Relaxed structures: TiAl

Biaxial strain was applied to TiAl in the (0001) plane. Positive strain is tensile. The atoms and the rest of the lattice relaxed, so that the only stress is the imposed one.

TiAl (P-6m2), -1% biaxial strain in the (0001) plane, relaxed in PBE (GPAW):
{"group": "P-6m2", "cell": {"a": 2.854, "c": 4.673}, "sites": [["Al", "1b", 0, 0, 0.5], ["Ti", "1e", "2/3", "1/3", 0]]}

TiAl (P-6m2), +2% biaxial strain in the (0001) plane, other dimensions held, relaxed in PBE (GPAW):
{"group": "P-6m2", "cell": {"a": 2.94, "c": 4.645}, "sites": [["Al", "1b", 0, 0, 0.5], ["Ti", "1e", "2/3", "1/3", 0]]}
